Relaxed structures: Ga2PAs

In Ga2PAs, one As atom in 8 (site 1 of 2) was replaced by C, Si or Ge. All runs used one cell of 32 atoms, in which the atoms and the lattice relaxed.

C substituting for As (site 1 of 2) in Ga2PAs (R3m), 1 in 8, relaxed in PBEsol (VASP):
{"group": "R3m", "cell": {"a": 7.736, "c": 38.054}, "sites": [["As", "3a", 0, 0, 0.9372], ["As", "9b", 0.1692, 0.3383, 0.2727], ["As", "9b", 0.1702, 0.3404, 0.0215], ["C", "3a", 0, 0, 0.6893], ["Ga", "3a", 0, 0, 0.0012], ["Ga", "3a", 0, 0, 0.2497], ["Ga", "3a", 0, 0, 0.4991], ["Ga", "3a", 0, 0, 0.7427], ["Ga", "9b", 0.0014, 0.5007, 0.4987], ["Ga", "9b", 0.0025, 0.5013, 0.2471], ["Ga", "9b", 0.0035, 0.5017, 0.7518], ["Ga", "9b", 0.1913, 0.3826, 0.3374], ["P", "3a", 0, 0, 0.1868], ["P", "3a", 0, 0, 0.4379], ["P", "9b", 0.0001, 0.5001, 0.186], ["P", "9b", 0.0078, 0.5039, 0.4369]]}

Si substituting for As (site 1 of 2) in Ga2PAs (R3m), 1 in 8, relaxed in PBEsol (VASP):
{"group": "R3m", "cell": {"a": 7.825, "c": 38.582}, "sites": [["As", "3a", 0, 0, 0.0632], ["As", "9b", 0.0028, 0.5014, 0.3112], ["As", "9b", 0.1672, 0.3345, 0.3967], ["Ga", "3a", 0, 0, 0.2488], ["Ga", "3a", 0, 0, 0.5002], ["Ga", "3a", 0, 0, 0.7531], ["Ga", "3a", 0, 0, 0.9996], ["Ga", "9b", 0.0004, 0.5002, 0.5002], ["Ga", "9b", 0.0089, 0.5045, 0.0001], ["Ga", "9b", 0.1668, 0.3336, 0.0861], ["Ga", "9b", 0.1673, 0.3345, 0.5807], ["P", "3a", 0, 0, 0.5614], ["P", "3a", 0, 0, 0.8138], ["P", "9b", 0.0002, 0.5001, 0.8137], ["P", "9b", 0.1672, 0.3345, 0.8945], ["Si", "3a", 0, 0, 0.3104]]}

Ge substituting for As (site 1 of 2) in Ga2PAs (R3m), 1 in 8, spin-polarized, relaxed in PBEsol (VASP):
{"group": "R3m", "cell": {"a": 7.829, "c": 38.671}, "sites": [["As", "3a", 0, 0, 0.4367], ["As", "9b", 0.0014, 0.5007, 0.4364], ["As", "9b", 0.1676, 0.3352, 0.5223], ["Ga", "3a", 0, 0, 0.2521], ["Ga", "3a", 0, 0, 0.5001], ["Ga", "3a", 0, 0, 0.7466], ["Ga", "3a", 0, 0, 0.9999], ["Ga", "9b", 0.0009, 0.5005, 0.2527], ["Ga", "9b", 0.1667, 0.3334, 0.0805], ["Ga", "9b", 0.167, 0.334, 0.3333], ["Ga", "9b", 0.169, 0.3379, 0.8327], ["Ge", "3a", 0, 0, 0.1899], ["P", "3a", 0, 0, 0.6862], ["P", "3a", 0, 0, 0.9388], ["P", "9b", 0.0004, 0.5002, 0.9391], ["P", "9b", 0.1668, 0.3335, 0.0196]]}
